Relaxed structures: InGaAlN3

Films of InGaAlN3 with (010) faces were cut to different thicknesses. Each has the bulk's composition, and bare surfaces. Indices refer to the conventional cell of the ordered crystal (Cm). On the hexagonal axes of the simpler crystal in which Al and Ga aren't told apart, (010) is of the type {10-10}. The in-plane lattice was held at the bulk's, and all atoms relaxed.

InGaAlN3 (Cm), relaxed in PBEsol (VASP):
{"group": "Cm", "cell": {"a": 5.667, "b": 9.814, "c": 5.328, "beta": 90.08}, "sites": [["Al", "4b", 0.3304, 0.3366, 0.5002], ["Ga", "2a", 0.1688, 0.5, 0.998], ["Ga", "2a", 0.3404, 0, 0.5005], ["In", "4b", 0.1653, 0.1679, 0.9998], ["N", "2a", 0.1749, 0.5, 0.3704], ["N", "2a", 0.357, 0, 0.8635], ["N", "4b", 0.1627, 0.1707, 0.4064], ["N", "4b", 0.321, 0.3457, 0.8523]]}

The (010) surface of InGaAlN3 (Cm), 4.9 Å film, relaxed in PBEsol (VASP):
12
Lattice="5.3276 0 0 -0.0081 5.6667 0 0 0 16.3507" pbc="T T F"
N 3.208 1.913 6.571
In 5.275 2.016 6.562
N 0.804 3.91 6.553
Al 2.566 3.603 6.814
N 0.745 0.833 8.175
Ga 2.696 0.891 8.175
Ga 0.06 4.71 8.175
N 3.377 4.683 8.175
Al 2.566 3.603 9.537
N 3.208 1.913 9.78
In 5.275 2.016 9.789
N 0.804 3.91 9.797

The (010) surface of InGaAlN3 (Cm), 9.8 Å film, relaxed in PBEsol (VASP):
24
Lattice="5.3276 0 0 -0.0081 5.6667 0 0 0 21.2576" pbc="T T F"
In 5.276 2.025 6.543
N 0.808 3.907 6.507
N 3.219 1.936 6.659
Al 2.539 3.599 6.922
N 0.734 0.819 8.103
Ga 0.021 4.711 8.067
Ga 2.678 0.884 8.173
N 3.363 4.686 8.219
N 0.78 3.856 9.656
In 0.009 1.88 9.814
Al 2.665 3.787 9.821
N 3.165 1.91 9.867
Al 2.669 0.953 11.437
In 0.005 4.713 11.444
N 3.161 4.743 11.391
N 0.784 1.022 11.602
N 3.367 1.853 13.038
Ga 2.674 3.717 13.085
Ga 0.025 1.878 13.191
N 0.73 3.653 13.155
Al 2.543 0.765 14.336
N 3.215 4.769 14.599
In 5.272 4.859 14.715
N 0.812 1.074 14.75

The (010) surface of InGaAlN3 (Cm), 14.7 Å film, relaxed in PBEsol (VASP):
36
Lattice="5.3276 0 0 -0.0081 5.6667 0 0 0 26.1646" pbc="T T F"
In 5.285 2.032 6.53
N 0.817 3.914 6.493
N 3.231 1.945 6.686
Al 2.541 3.605 6.941
N 0.74 0.821 8.087
Ga 0.024 4.716 8.053
Ga 2.681 0.889 8.195
N 3.368 4.69 8.243
N 0.786 3.854 9.632
In 0 1.886 9.782
Al 2.663 3.784 9.842
N 3.161 1.907 9.901
In -0.003 4.713 11.409
N 3.153 4.743 11.433
Al 2.656 0.957 11.494
N 0.772 1.01 11.551
N 3.341 1.837 13.082
Ga 5.324 1.866 13.082
N 0.71 3.639 13.082
Ga 2.65 3.726 13.082
N 0.772 1.01 14.613
Al 2.656 0.957 14.671
N 3.153 4.743 14.731
In -0.003 4.713 14.756
N 3.161 1.907 16.263
Al 2.663 3.784 16.322
In 0 1.886 16.382
N 0.786 3.854 16.532
N 3.368 4.69 17.921
Ga 2.681 0.889 17.97
N 0.74 0.821 18.078
Ga 0.024 4.716 18.112
Al 2.541 3.605 19.224
N 3.231 1.945 19.478
In 5.285 2.032 19.635
N 0.817 3.914 19.671
